Relaxed structures: CsNa5As2

In CsNa5As2, a fraction x of the Cs atoms was replaced by K. Every composition used one cell of 16 atoms with 2 of these sites, and the atoms and the lattice relaxed.

CsKNa10As4 (C2/m), relaxed in r2SCAN (VASP):
{"group": "C2/m", "cell": {"a": 12.55, "b": 8.902, "c": 9.981, "beta": 113.24}, "sites": [["As", "4i", 0.2436, 0.5, 0.6236], ["As", "4i", 0.2444, 0.5, 0.1209], ["Cs", "2c", 0, 0, 0.5], ["K", "2a", 0, 0, 0], ["Na", "2b", 0, 0.5, 0], ["Na", "2d", 0, 0.5, 0.5], ["Na", "8j", 0.1969, 0.3241, 0.3484], ["Na", "8j", 0.1977, 0.3244, 0.8497]]}

KNa5As2 (started in Immm), relaxed in r2SCAN (VASP):
{"group": "C2/m", "cell": {"a": 12.214, "b": 8.959, "c": 4.944, "beta": 113.76}, "sites": [["As", "4i", 0.2478, 0, 0.7475], ["K", "2a", 0, 0, 0], ["Na", "2b", 0, 0.5, 0], ["Na", "8j", 0.198, 0.3241, 0.6987]]}
